Relaxed structures: AlB3N2P2

Films of AlB3N2P2 with (010) faces were cut to different thicknesses. Each has the bulk's composition, and bare surfaces. Indices refer to the conventional cell of the ordered crystal (Cm). The in-plane lattice was held at the bulk's, and all atoms relaxed.

AlB3N2P2 (Cm), relaxed in r2SCAN (VASP):
{"group": "Cm", "cell": {"a": 11.277, "b": 3.045, "c": 5.299, "beta": 117.52}, "sites": [["Al", "2a", 0.3384, 0, 0.1278], ["B", "2a", 0.0816, 0, 0.2161], ["B", "2a", 0.1007, 0.5, 0.8038], ["B", "2a", 0.3516, 0.5, 0.7168], ["N", "2a", 0.1474, 0, 0.9937], ["N", "2a", 0.4148, 0.5, 0.0517], ["P", "2a", 0.1535, 0.5, 0.4893], ["P", "2a", 0.412, 0, 0.6007]]}

AlB3N2P2 (Cm), relaxed in PBEsol (VASP):
{"group": "Cm", "cell": {"a": 11.257, "b": 3.034, "c": 5.291, "beta": 117.55}, "sites": [["Al", "2a", 0.162, 0.5, 0.8742], ["B", "2a", 0.1484, 0, 0.2827], ["B", "2a", 0.3985, 0, 0.1927], ["B", "2a", 0.419, 0.5, 0.7852], ["N", "2a", 0.0839, 0, 0.949], ["N", "2a", 0.3537, 0.5, 0.0063], ["P", "2a", 0.088, 0.5, 0.4005], ["P", "2a", 0.3465, 0, 0.5094]]}

The (010) surface of AlB3N2P2 (Cm), 4.6 Å film, relaxed in r2SCAN (VASP):
24
Lattice="10.0011 -0.0006 0 -0.0474 5.2991 0 0 0 16.0475" pbc="T T F"
P 9.142 1.346 6.207
P 1.537 3.485 6.366
N 4.258 2.154 6.567
Al 8.325 3.497 6.575
B 3.412 3.294 6.704
N 6.521 3.423 6.724
B 5.696 2.225 6.776
B 0.847 1.738 6.876
B 8.546 0.652 8.024
P 6.551 0.824 8.024
N 1.396 0.863 8.024
Al 3.356 1.249 8.024
B 6.043 4.178 8.024
B 0.785 4.55 8.024
P 4.141 4.47 8.024
N 9.149 4.47 8.024
B 0.847 1.738 9.171
B 5.696 2.225 9.272
B 3.412 3.294 9.344
N 6.521 3.423 9.323
N 4.258 2.154 9.481
Al 8.325 3.497 9.473
P 1.537 3.485 9.681
P 9.142 1.346 9.84

The (010) surface of AlB3N2P2 (Cm), 4.6 Å film, relaxed in PBEsol (VASP):
24
Lattice="9.9801 0.003 0 -0.0454 5.2903 0 0 0 16.0475" pbc="T T F"
P 9.111 1.317 6.193
P 1.509 3.478 6.381
N 4.256 2.165 6.56
Al 8.335 3.505 6.558
B 3.395 3.294 6.708
N 6.521 3.426 6.724
B 5.693 2.227 6.782
B 0.829 1.722 6.892
B 8.538 0.646 8.024
N 1.38 0.837 8.024
P 6.537 0.832 8.024
Al 3.337 1.27 8.024
B 6.052 4.159 8.024
P 4.142 4.474 8.024
N 9.145 4.48 8.024
B 0.787 4.552 8.024
B 0.829 1.722 9.156
B 5.693 2.227 9.265
B 3.395 3.294 9.34
N 6.521 3.426 9.323
N 4.256 2.165 9.487
Al 8.335 3.505 9.489
P 1.509 3.478 9.666
P 9.111 1.317 9.854

The (010) surface of AlB3N2P2 (Cm), 6.1 Å film, relaxed in r2SCAN (VASP):
32
Lattice="10.0011 -0.0006 0 -0.0474 5.2991 0 0 0 17.5712" pbc="T T F"
P 9.15 1.431 6.062
P 1.597 3.454 6.386
N 4.268 2.12 6.65
Al 8.312 3.454 6.703
B 0.85 1.725 6.835
B 3.432 3.277 6.814
B 5.686 2.179 6.917
N 6.529 3.372 7.007
B 8.518 0.72 7.815
N 1.416 0.833 7.89
B 0.774 4.608 7.922
P 6.556 0.828 8.007
Al 3.333 1.178 7.974
N 9.133 4.586 7.955
B 5.985 4.233 8.131
P 4.09 4.391 8.165
B 1.008 1.583 9.441
P 9.114 1.741 9.407
N 4.156 1.937 9.616
B 5.798 1.958 9.649
P 1.532 3.478 9.564
Al 8.31 3.828 9.597
N 6.393 3.482 9.682
B 3.494 3.37 9.756
N 1.552 0.723 10.564
B 5.827 4.374 10.736
B 0.662 4.829 10.654
B 8.456 0.627 10.758
Al 3.335 0.805 10.869
N 9.245 4.769 10.921
P 6.621 0.804 11.185
P 4.126 4.081 11.51

The (010) surface of AlB3N2P2 (Cm), 6.1 Å film, relaxed in PBEsol (VASP):
32
Lattice="9.9801 0.003 0 -0.0454 5.2903 0 0 0 17.5712" pbc="T T F"
P 9.127 1.403 6.04
P 1.576 3.454 6.414
N 4.263 2.129 6.641
Al 8.319 3.443 6.708
B 0.831 1.719 6.848
B 3.42 3.28 6.825
B 5.681 2.175 6.918
N 6.529 3.364 7.019
B 8.506 0.721 7.811
N 1.397 0.829 7.906
B 0.767 4.608 7.943
P 6.543 0.824 8.013
Al 3.318 1.196 7.975
N 9.127 4.595 7.965
B 5.989 4.21 8.157
P 4.086 4.395 8.175
B 1.022 1.564 9.415
P 9.099 1.751 9.396
N 4.16 1.949 9.606
B 5.78 1.964 9.629
P 1.53 3.468 9.558
Al 8.285 3.843 9.596
N 6.364 3.475 9.665
B 3.493 3.365 9.76
N 1.562 0.718 10.552
B 8.432 0.636 10.747
B 5.798 4.366 10.724
B 0.668 4.818 10.654
Al 3.351 0.796 10.863
N 9.23 4.776 10.931
P 6.588 0.81 11.157
P 4.115 4.047 11.531

The (010) surface of AlB3N2P2 (Cm), 7.6 Å film, relaxed in r2SCAN (VASP):
40
Lattice="10.0011 -0.0006 0 -0.0474 5.2991 0 0 0 19.0949" pbc="T T F"
P 9.191 1.391 6.176
P 1.573 3.452 6.41
N 4.267 2.11 6.597
B 3.439 3.272 6.727
Al 8.322 3.453 6.669
B 5.692 2.178 6.862
N 6.541 3.359 6.943
B 0.851 1.744 6.984
B 8.52 0.687 7.912
P 6.547 0.803 7.979
Al 3.348 1.214 7.981
P 4.11 4.434 8.012
N 9.136 4.532 7.985
B 0.774 4.586 7.996
N 1.412 0.863 8.096
B 6.001 4.191 8.142
B 0.964 1.592 9.547
P 9.066 1.605 9.547
N 4.108 2.013 9.547
B 5.79 1.979 9.547
B 3.459 3.442 9.547
N 6.41 3.489 9.547
P 1.488 3.56 9.547
Al 8.337 3.753 9.547
N 1.412 0.863 10.999
B 6.001 4.191 10.952
P 6.547 0.803 11.116
Al 3.348 1.214 11.114
P 4.11 4.434 11.083
N 9.136 4.532 11.11
B 0.774 4.586 11.099
B 8.52 0.687 11.183
B 0.851 1.744 12.111
B 5.692 2.178 12.233
N 6.541 3.359 12.152
B 3.439 3.272 12.368
Al 8.322 3.453 12.426
N 4.267 2.11 12.498
P 1.573 3.452 12.685
P 9.191 1.391 12.919

The (010) surface of AlB3N2P2 (Cm), 7.6 Å film, relaxed in PBEsol (VASP):
40
Lattice="9.9801 0.003 0 -0.0454 5.2903 0 0 0 19.0949" pbc="T T F"
P 9.165 1.359 6.161
P 1.549 3.446 6.44
N 4.266 2.117 6.592
B 3.425 3.271 6.733
Al 8.331 3.452 6.662
B 5.689 2.176 6.871
B 0.831 1.73 7.004
N 6.544 3.355 6.957
B 8.508 0.685 7.915
P 6.535 0.803 7.99
Al 3.331 1.232 7.981
P 4.105 4.44 8.012
N 9.132 4.54 7.993
B 0.772 4.588 8.01
N 1.394 0.849 8.113
B 6 4.179 8.151
B 0.972 1.573 9.547
P 9.047 1.61 9.547
N 4.113 2.027 9.547
B 5.767 1.986 9.547
B 3.457 3.442 9.547
P 1.488 3.546 9.547
N 6.384 3.481 9.547
Al 8.312 3.756 9.547
B 6 4.179 10.943
N 1.394 0.849 10.982
P 6.535 0.803 11.105
Al 3.331 1.232 11.114
P 4.105 4.44 11.083
N 9.132 4.54 11.102
B 0.772 4.588 11.085
B 8.508 0.685 11.18
B 0.831 1.73 12.091
N 6.544 3.355 12.138
B 5.689 2.176 12.224
B 3.425 3.271 12.362
Al 8.331 3.452 12.433
N 4.266 2.117 12.503
P 1.549 3.446 12.655
P 9.165 1.359 12.934
